Computed properties of LaLi6Sc (R-3m)

This crystal was derived from NaLi6Sc (R-3m; itself made from CaZn3 by substitution) by replacing Na by La.

Structure relaxed by PBEsol in the program VASP. Also run on that structure: LAK (VASP). Relaxed separately: the machine-learned potential PET-OMat-S.

Computing times, on virtual CPUs of a shared server
Method | k-points | One run
PBEsol (VASP) | 8×8×8 | 4.8 min on 2 CPUs
LAK (VASP) | 8×8×8 | 11 min on 2 CPUs
PET-OMat-S | n/a | under 1 s on 1 CPU
One run is the wall time to compute the 8-atom cell from scratch, at fixed geometry with those k-points, plus any analysis of its bands, orbitals and charges, which differs between methods.

A machine-learned potential finds that this structure, once disturbed, distorts and gains at least 86 meV per atom. The density of states is a broadened average over interpolated bands, and can be 20% or more from the value at the Fermi level itself.

The crystal is trigonal (R-3m). Its primitive cell in fractional coordinates:
a, b, c = 5.084, 5.084, 8.547 Å; α, β, γ = 107.3°, 107.3°, 60°
Li 0.2526 0.2526 0.7579
Li 0.6312 0.6312 0.8937
Li 0.3688 0.3688 0.1063
Li 0.7474 0.7474 0.2421
Li 0.1208 0.1208 0.3623
Li 0.8792 0.8792 0.6377
La 0.5 0.5 0.5
Sc 0 0 0

Method | Formation energy (eV/atom) | Volume per atom (Å³) | Density of states at E_F (states/eV per atom) | Highest phonon at Γ (cm⁻¹)
PBEsol | 0.244 | 22.46 | 1.28 | n/a
PET-OMat-S | 0.212 | 22.92 | n/a | 324
LAK | n/a | n/a | 1.09 | n/a

It has no band gap in PBEsol.

At 0 K, local-orbital PBE in the program SIESTA finds almost no stiffness against one strain. In PBEsol it is unstable against its elements.